Relaxed structures: Cd10SSe5Te4

In Cd10SSe5Te4, one Te atom in 8 (site 1 of 4) was replaced by As or I. All runs used one cell of 40 atoms, in which the atoms and the lattice relaxed.

As substituting for Te (site 1 of 4) in Cd10SSe5Te4 (P1), 1 in 8, spin-polarized, relaxed in r2SCAN:
40
Lattice="0.5346 4.3945 -7.6147 -0.5426 4.4164 7.6269 18.2057 -2.2192 0.0129" pbc="T T T"
Cd 18.629 2.176 -7.5
Te 12.305 2.185 -5.51
Cd 15.135 2.18 -5.339
Se 4.817 4.393 -4.761
Cd 7.466 4.393 -4.495
Se 15.792 4.4 -3.991
Se 8.331 2.189 -3.245
Cd 10.996 2.191 -3.024
Te 1.056 4.401 -2.438
Cd 3.847 4.405 -2.269
Te 12.074 -0.041 -1.712
Te 12.067 4.421 -1.704
Cd 14.932 0 -1.436
Cd 14.927 4.376 -1.428
Se 4.555 2.198 -0.938
Se 4.581 6.599 -0.93
Cd 7.229 6.6 -0.863
Cd 7.192 2.193 -0.849
S 15.538 2.188 -0.131
S 15.541 6.593 -0.14
Cd 18.082 2.188 0.129
Te 8.128 -0.008 0.585
Te 8.123 4.394 0.592
Cd 10.917 0.159 0.837
Cd 10.908 4.237 0.851
Se 0.811 2.203 1.305
Se 0.813 6.609 1.309
Cd 3.489 2.202 1.532
Cd 3.491 6.608 1.533
As 11.819 2.191 2.158
Cd 14.421 2.194 2.252
Se 4.28 4.405 2.858
Cd 6.928 4.403 3.128
Se 15.259 4.38 3.63
Cd 17.893 -0.007 3.704
Cd 17.897 4.39 3.709
Se 7.814 2.2 4.356
Cd 10.493 2.208 4.404
Te 0.531 4.408 5.182
Cd 3.32 4.404 5.354

As substituting for Te (site 1 of 4) in Cd10SSe5Te4 (P1), 1 in 8, spin-polarized, relaxed in PBEsol:
40
Lattice="0.5304 4.3588 -7.548 -0.5355 4.3678 7.5528 18.0328 -2.192 0.0159" pbc="T T T"
Cd 18.445 2.167 -7.434
Te 12.188 2.173 -5.463
Cd 14.989 2.169 -5.29
Se 4.773 4.357 -4.72
Cd 7.399 4.354 -4.457
Se 15.642 4.367 -3.953
Se 8.261 2.174 -3.217
Cd 10.901 2.175 -2.996
Te 1.047 4.362 -2.418
Cd 3.811 4.365 -2.251
Te 11.959 -0.039 -1.693
Te 11.956 4.389 -1.69
Cd 14.786 0.006 -1.418
Cd 14.782 4.34 -1.415
Se 4.515 2.18 -0.931
Se 4.539 6.54 -0.925
Cd 7.161 6.539 -0.861
Cd 7.129 2.176 -0.843
S 15.387 2.173 -0.129
S 15.389 6.536 -0.142
Cd 17.907 2.171 0.125
Te 8.055 -0.005 0.58
Te 8.053 4.357 0.583
Cd 10.812 0.159 0.832
Cd 10.809 4.198 0.838
Se 0.805 2.181 1.287
Se 0.806 6.546 1.287
Cd 3.458 2.181 1.516
Cd 3.459 6.545 1.514
As 11.711 2.176 2.14
Cd 14.293 2.176 2.231
Se 4.241 4.363 2.829
Cd 6.867 4.361 3.093
Se 15.114 4.341 3.598
Cd 17.725 -0.006 3.669
Cd 17.729 4.352 3.672
Se 7.743 2.178 4.313
Cd 10.394 2.182 4.364
Te 0.526 4.363 5.131
Cd 3.289 4.359 5.301

I substituting for Te (site 1 of 4) in Cd10SSe5Te4 (P1), 1 in 8, relaxed in r2SCAN:
40
Lattice="0.5564 4.4595 -7.6965 -0.5654 4.45 7.6903 18.2696 -2.2458 -0.0308" pbc="T T T"
Cd 18.767 2.208 -7.627
Te 12.413 2.226 -5.496
Cd 15.29 2.21 -5.493
Se 4.818 4.458 -4.836
Cd 7.452 4.448 -4.536
Se 15.864 4.433 -4.082
Se 8.303 2.225 -3.298
Cd 10.931 2.217 -3.073
Te 1.08 4.455 -2.495
Cd 3.891 4.453 -2.317
Te 12.163 0.019 -1.798
Te 12.157 4.421 -1.8
Cd 15.074 -0.035 -1.473
Cd 15.07 4.457 -1.476
Se 4.548 2.226 -0.964
Se 4.549 6.682 -0.966
Cd 7.18 2.217 -0.891
Cd 7.18 6.673 -0.864
S 15.627 2.214 -0.231
S 15.634 6.668 -0.212
Cd 18.202 2.204 0.048
Cd 10.855 -0.179 0.635
Te 8.088 0.007 0.59
Te 8.083 4.434 0.587
Cd 10.851 4.615 0.633
Se 0.801 2.229 1.304
Se 0.799 6.675 1.302
Cd 3.492 2.223 1.531
Cd 3.491 6.675 1.529
I 11.817 2.221 2.133
Cd 14.951 2.205 2.23
Se 4.258 4.45 2.86
Cd 6.892 4.448 3.158
Se 15.304 4.443 3.609
Cd 17.979 -0.027 3.685
Cd 17.976 4.431 3.682
Se 7.749 2.22 4.405
Cd 10.348 2.212 4.811
Te 0.511 4.449 5.204
Cd 3.321 4.447 5.376

I substituting for Te (site 1 of 4) in Cd10SSe5Te4 (P1), 1 in 8, relaxed in PBEsol:
40
Lattice="0.5506 4.4153 -7.6224 -0.5605 4.4079 7.6173 18.0881 -2.2262 -0.0313" pbc="T T T"
Cd 18.577 2.183 -7.557
Te 12.292 2.202 -5.435
Cd 15.136 2.186 -5.44
Se 4.768 4.415 -4.789
Cd 7.381 4.406 -4.498
Se 15.7 4.387 -4.039
Se 8.216 2.202 -3.269
Cd 10.817 2.192 -3.043
Te 1.066 4.412 -2.47
Cd 3.849 4.411 -2.294
Te 12.047 0.021 -1.784
Te 12.041 4.371 -1.786
Cd 14.919 -0.035 -1.457
Cd 14.914 4.415 -1.459
Se 4.5 2.205 -0.955
Se 4.508 6.617 -0.956
Cd 7.111 2.194 -0.88
Cd 7.119 6.606 -0.854
S 15.461 2.192 -0.23
S 15.472 6.603 -0.21
Cd 18.012 2.182 0.046
Cd 10.756 -0.172 0.633
Te 8.013 0.006 0.584
Te 8.008 4.387 0.581
Cd 10.752 4.562 0.632
Se 0.791 2.208 1.29
Se 0.791 6.61 1.288
Cd 3.457 2.202 1.516
Cd 3.46 6.61 1.514
I 11.7 2.197 2.116
Cd 14.781 2.183 2.209
Se 4.214 4.406 2.833
Cd 6.827 4.403 3.123
Cd 17.797 -0.027 3.649
Se 15.148 4.4 3.579
Cd 17.796 4.385 3.646
Se 7.677 2.198 4.361
Cd 10.256 2.189 4.756
Te 0.506 4.406 5.156
Cd 3.289 4.403 5.325
